Relaxed structures: LaScAl2

Films of LaScAl2 with (110) faces were cut to different thicknesses. Each has the bulk's composition, and bare surfaces. Indices refer to the conventional cell of the ordered crystal (P4/mmm). The in-plane lattice was held at the bulk's, and all atoms relaxed.

LaScAl2 (P4/mmm), relaxed in r2SCAN+SOC:
{"group": "P4/mmm", "cell": {"a": 3.586, "c": 7.242}, "sites": [["Al", "2h", 0.5, 0.5, 0.2952], ["La", "1a", 0, 0, 0], ["Sc", "1b", 0, 0, 0.5]]}

The (110) surface of LaScAl2 (P4/mmm), 5.0 Å film, relaxed in r2SCAN:
8
Lattice="7.2446 0 0 0 5.0712 0 0 0 15.5003" pbc="T T F"
La 0 2.536 6.136
Sc 3.622 2.536 6.2
Al 2.121 0 6.81
Al 5.123 0 6.81
Al 2.121 2.536 8.691
Al 5.123 2.536 8.691
Sc 3.622 0 9.3
La 0 0 9.364

The (110) surface of LaScAl2 (P4/mmm), 5.0 Å film, relaxed in PBEsol:
8
Lattice="7.1909 0 0 0 5.0007 0 0 0 15.5003" pbc="T T F"
La 0 2.5 6.174
Sc 3.595 2.5 6.187
Al 2.102 0 6.833
Al 5.089 0 6.833
Al 2.102 2.5 8.668
Al 5.089 2.5 8.668
La 0 0 9.326
Sc 3.595 0 9.313

The (110) surface of LaScAl2 (P4/mmm), 5.0 Å film, relaxed in r2SCAN+SOC:
8
Lattice="7.2418 0 0 0 5.0719 0 0 0 15.5003" pbc="T T F"
La 0 2.536 6.138
Sc 3.621 2.536 6.2
Al 2.122 0 6.808
Al 5.12 0 6.808
Al 2.122 2.536 8.692
Al 5.12 2.536 8.692
Sc 3.621 0 9.3
La 0 0 9.362

The (110) surface of LaScAl2 (P4/mmm), 7.5 Å film, relaxed in r2SCAN:
12
Lattice="7.2446 0 0 0 5.0712 0 0 0 18.0006" pbc="T T F"
La 0 2.536 6.059
Al 2.2 0 6.42
Al 5.044 0 6.42
Sc 3.622 2.536 6.809
La 0 0 9
Sc 3.622 0 9
Al 1.82 2.536 9
Al 5.425 2.536 9
Sc 3.622 2.536 11.192
Al 2.2 0 11.581
Al 5.044 0 11.581
La 0 2.536 11.942

The (110) surface of LaScAl2 (P4/mmm), 7.5 Å film, relaxed in PBEsol:
12
Lattice="7.1909 0 0 0 5.0007 0 0 0 18.0006" pbc="T T F"
La 0 2.5 6.164
Al 2.14 0 6.498
Al 5.05 0 6.498
Sc 3.595 2.5 6.771
La 0 0 9
Sc 3.595 0 9
Al 1.84 2.5 9
Al 5.351 2.5 9
Sc 3.595 2.5 11.23
Al 2.14 0 11.502
Al 5.05 0 11.502
La 0 2.5 11.837

The (110) surface of LaScAl2 (P4/mmm), 7.5 Å film, relaxed in r2SCAN+SOC:
12
Lattice="7.2418 0 0 0 5.0719 0 0 0 18.0006" pbc="T T F"
La 0 2.536 6.061
Al 2.198 0 6.42
Al 5.044 0 6.42
Sc 3.621 2.536 6.804
La 0 0 9
Sc 3.621 0 9
Al 1.821 2.536 9
Al 5.42 2.536 9
Sc 3.621 2.536 11.196
Al 2.198 0 11.58
Al 5.044 0 11.58
La 0 2.536 11.94

The (110) surface of LaScAl2 (P4/mmm), 10.0 Å film, relaxed in r2SCAN:
16
Lattice="7.2446 0 0 0 5.0712 0 0 0 20.501" pbc="T T F"
Sc 3.622 2.536 6.144
La 0 2.536 6.177
Al 2.165 0 6.696
Al 5.08 0 6.696
Al 2.144 2.536 8.633
Al 5.1 2.536 8.633
La 0 0 9.198
Sc 3.622 0 9.284
Sc 3.622 2.536 11.217
La 0 2.536 11.303
Al 2.144 0 11.868
Al 5.1 0 11.868
Al 2.165 2.536 13.805
Al 5.08 2.536 13.805
La 0 0 14.323
Sc 3.622 0 14.357

The (110) surface of LaScAl2 (P4/mmm), 10.0 Å film, relaxed in PBEsol:
16
Lattice="7.1909 0 0 0 5.0007 0 0 0 20.501" pbc="T T F"
La 0 2.5 6.23
Sc 3.595 2.5 6.185
Al 2.13 0 6.752
Al 5.061 0 6.752
Al 2.105 2.5 8.648
Al 5.086 2.5 8.648
La 0 0 9.223
Sc 3.595 0 9.309
Sc 3.595 2.5 11.192
La 0 2.5 11.278
Al 2.105 0 11.853
Al 5.086 0 11.853
Al 2.13 2.5 13.749
Al 5.061 2.5 13.749
La 0 0 14.271
Sc 3.595 0 14.315

The (110) surface of LaScAl2 (P4/mmm), 10.0 Å film, relaxed in r2SCAN+SOC:
16
Lattice="7.2418 0 0 0 5.0719 0 0 0 20.501" pbc="T T F"
Sc 3.621 2.536 6.143
La 0 2.536 6.177
Al 2.165 0 6.694
Al 5.077 0 6.694
Al 2.144 2.536 8.633
Al 5.098 2.536 8.633
La 0 0 9.197
Sc 3.621 0 9.284
Sc 3.621 2.536 11.217
La 0 2.536 11.304
Al 2.144 0 11.868
Al 5.098 0 11.868
Al 2.165 2.536 13.807
Al 5.077 2.536 13.807
La 0 0 14.324
Sc 3.621 0 14.358

The (110) surface of LaScAl2 (P4/mmm), 12.5 Å film, relaxed in r2SCAN:
20
Lattice="7.2446 0 0 0 5.0712 0 0 0 23.0013" pbc="T T F"
La 0 2.536 6.204
Sc 3.622 2.536 6.433
Al 2.186 0 6.51
Al 5.059 0 6.51
Al 2.102 2.536 8.888
Al 5.142 2.536 8.888
La 0 0 8.977
Sc 3.622 0 9.072
Al 2.095 0 11.501
Al 5.15 0 11.501
La 0 2.536 11.501
Sc 3.622 2.536 11.501
Sc 3.622 0 13.929
La 0 0 14.024
Al 2.102 2.536 14.113
Al 5.142 2.536 14.113
Al 2.186 0 16.492
Al 5.059 0 16.492
Sc 3.622 2.536 16.569
La 0 2.536 16.797

The (110) surface of LaScAl2 (P4/mmm), 12.5 Å film, relaxed in PBEsol:
20
Lattice="7.1909 0 0 0 5.0007 0 0 0 23.0013" pbc="T T F"
La 0 2.5 6.271
Sc 3.595 2.5 6.479
Al 2.14 0 6.605
Al 5.051 0 6.605
Al 2.063 2.5 8.909
Al 5.127 2.5 8.909
La 0 0 9.023
Sc 3.595 0 9.116
Al 2.054 0 11.501
Al 5.136 0 11.501
La 0 2.5 11.501
Sc 3.595 2.5 11.501
Sc 3.595 0 13.885
La 0 0 13.978
Al 2.063 2.5 14.093
Al 5.127 2.5 14.093
Al 2.14 0 16.397
Al 5.051 0 16.397
Sc 3.595 2.5 16.522
La 0 2.5 16.731

The (110) surface of LaScAl2 (P4/mmm), 12.5 Å film, relaxed in r2SCAN+SOC:
20
Lattice="7.2418 0 0 0 5.0719 0 0 0 23.0013" pbc="T T F"
La 0 2.536 6.201
Sc 3.621 2.536 6.435
Al 2.185 0 6.506
Al 5.056 0 6.506
Al 2.101 2.536 8.889
Al 5.141 2.536 8.889
La 0 0 8.974
Sc 3.621 0 9.072
Al 2.093 0 11.501
Al 5.149 0 11.501
La 0 2.536 11.501
Sc 3.621 2.536 11.501
Sc 3.621 0 13.93
La 0 0 14.027
Al 2.101 2.536 14.112
Al 5.141 2.536 14.112
Al 2.185 0 16.495
Al 5.056 0 16.495
Sc 3.621 2.536 16.566
La 0 2.536 16.801
